Relaxed structures: Al2Cu

In Al2Cu, every Cu atom was replaced by Ru or Ir. Each began in the structure of Al2Cu, and the atoms and the lattice relaxed within its symmetry.

Al2Cu (Pmmm), relaxed in PBEsol (VASP):
{"group": "Pmmm", "cell": {"a": 2.655, "b": 3.628, "c": 8.919}, "sites": [["Al", "1c", 0, 0, 0.5], ["Al", "1f", 0.5, 0.5, 0], ["Al", "2q", 0, 0, 0.1886], ["Cu", "2t", 0.5, 0.5, 0.3445]]}

Al2Cu (Pmmm), relaxed in LDA (ABINIT):
{"group": "Pmmm", "cell": {"a": 2.621, "b": 3.57, "c": 8.864}, "sites": [["Al", "1c", 0, 0, 0.5], ["Al", "1f", 0.5, 0.5, 0], ["Al", "2q", 0, 0, 0.1909], ["Cu", "2t", 0.5, 0.5, 0.3458]]}

Al2Cu (Pmmm), relaxed in r2SCAN (VASP):
{"group": "Pmmm", "cell": {"a": 2.664, "b": 3.655, "c": 8.759}, "sites": [["Al", "1c", 0, 0, 0.5], ["Al", "1f", 0.5, 0.5, 0], ["Al", "2q", 0, 0, 0.1843], ["Cu", "2t", 0.5, 0.5, 0.3414]]}

Al2Cu (Pmmm), relaxed in r2SCAN-L (VASP) (doubtful: it relaxed to a cell whose proportions differ from the given one's by over 8%):
{"group": "Pmmm", "cell": {"a": 2.717, "b": 3.783, "c": 8.281}, "sites": [["Al", "1c", 0, 0, 0.5], ["Al", "1f", 0.5, 0.5, 0], ["Al", "2q", 0, 0, 0.1757], ["Cu", "2t", 0.5, 0.5, 0.3361]]}

Al2Ru (P4/mmm), relaxed in PBEsol (VASP):
{"group": "P4/mmm", "cell": {"a": 3.125, "c": 8.494}, "sites": [["Al", "1b", 0, 0, 0.5], ["Al", "1c", 0.5, 0.5, 0], ["Al", "2g", 0, 0, 0.1815], ["Ru", "2h", 0.5, 0.5, 0.323]]}

Al2Ru (started in P4/mmm), relaxed in LDA (ABINIT):
{"group": "Pmmm", "cell": {"a": 3.098, "b": 3.102, "c": 8.405}, "sites": [["Al", "1c", 0, 0, 0.5], ["Al", "1f", 0.5, 0.5, 0], ["Al", "2q", 0, 0, 0.1811], ["Ru", "2t", 0.5, 0.5, 0.3226]]}

Al2Ru (started in P4/mmm), relaxed in r2SCAN (VASP):
{"group": "Pmmm", "cell": {"a": 3.122, "b": 3.126, "c": 8.508}, "sites": [["Al", "1c", 0, 0, 0.5], ["Al", "1f", 0.5, 0.5, 0], ["Al", "2q", 0, 0, 0.181], ["Ru", "2t", 0.5, 0.5, 0.3224]]}

Al2Ru (started in P4/mmm), relaxed in r2SCAN-L (VASP):
{"group": "Pmmm", "cell": {"a": 3.134, "b": 3.138, "c": 8.47}, "sites": [["Al", "1c", 0, 0, 0.5], ["Al", "1f", 0.5, 0.5, 0], ["Al", "2q", 0, 0, 0.1789], ["Ru", "2t", 0.5, 0.5, 0.3218]]}

Al2Ir (Pmmm), relaxed in PBEsol (VASP):
{"group": "Pmmm", "cell": {"a": 2.908, "b": 3.542, "c": 8.234}, "sites": [["Al", "1c", 0, 0, 0.5], ["Al", "1f", 0.5, 0.5, 0], ["Al", "2q", 0, 0, 0.1767], ["Ir", "2t", 0.5, 0.5, 0.3227]]}

Al2Ir (Pmmm), relaxed in LDA (ABINIT):
{"group": "Pmmm", "cell": {"a": 2.884, "b": 3.514, "c": 8.15}, "sites": [["Al", "1c", 0, 0, 0.5], ["Al", "1f", 0.5, 0.5, 0], ["Al", "2q", 0, 0, 0.1763], ["Ir", "2t", 0.5, 0.5, 0.3223]]}

Al2Ir (Pmmm), relaxed in r2SCAN (VASP):
{"group": "Pmmm", "cell": {"a": 2.913, "b": 3.538, "c": 8.237}, "sites": [["Al", "1c", 0, 0, 0.5], ["Al", "1f", 0.5, 0.5, 0], ["Al", "2q", 0, 0, 0.1762], ["Ir", "2t", 0.5, 0.5, 0.3218]]}

Al2Ir (Pmmm), relaxed in r2SCAN-L (VASP):
{"group": "Pmmm", "cell": {"a": 2.917, "b": 3.558, "c": 8.21}, "sites": [["Al", "1c", 0, 0, 0.5], ["Al", "1f", 0.5, 0.5, 0], ["Al", "2q", 0, 0, 0.1745], ["Ir", "2t", 0.5, 0.5, 0.3212]]}

Al2Ir (Pmmm), held on the lattice of Al2Cu, relaxed in PBEsol (VASP):
{"group": "Pmmm", "cell": {"a": 2.655, "b": 3.628, "c": 8.922}, "sites": [["Al", "1c", 0, 0, 0.5], ["Al", "1f", 0.5, 0.5, 0], ["Al", "2q", 0, 0, 0.191], ["Ir", "2t", 0.5, 0.5, 0.3343]]}

Al2Ir (Pmmm), held on the lattice of Al2Cu, relaxed in LDA (ABINIT):
{"group": "Pmmm", "cell": {"a": 2.622, "b": 3.569, "c": 8.859}, "sites": [["Al", "1c", 0, 0, 0.5], ["Al", "1f", 0.5, 0.5, 0], ["Al", "2q", 0, 0, 0.1906], ["Ir", "2t", 0.5, 0.5, 0.3347]]}

Al2Ir (Pmmm), held on the lattice of Al2Cu, relaxed in r2SCAN (VASP):
{"group": "Pmmm", "cell": {"a": 2.664, "b": 3.655, "c": 8.756}, "sites": [["Al", "1c", 0, 0, 0.5], ["Al", "1f", 0.5, 0.5, 0], ["Al", "2q", 0, 0, 0.1862], ["Ir", "2t", 0.5, 0.5, 0.3295]]}

Al2Ir (Pmmm), held on the lattice of Al2Cu, relaxed in r2SCAN-L (VASP) (doubtful: it relaxed to a cell whose proportions differ from the given one's by over 8%):
{"group": "Pmmm", "cell": {"a": 2.718, "b": 3.782, "c": 8.279}, "sites": [["Al", "1c", 0, 0, 0.5], ["Al", "1f", 0.5, 0.5, 0], ["Al", "2q", 0, 0, 0.1769], ["Ir", "2t", 0.5, 0.5, 0.3208]]}
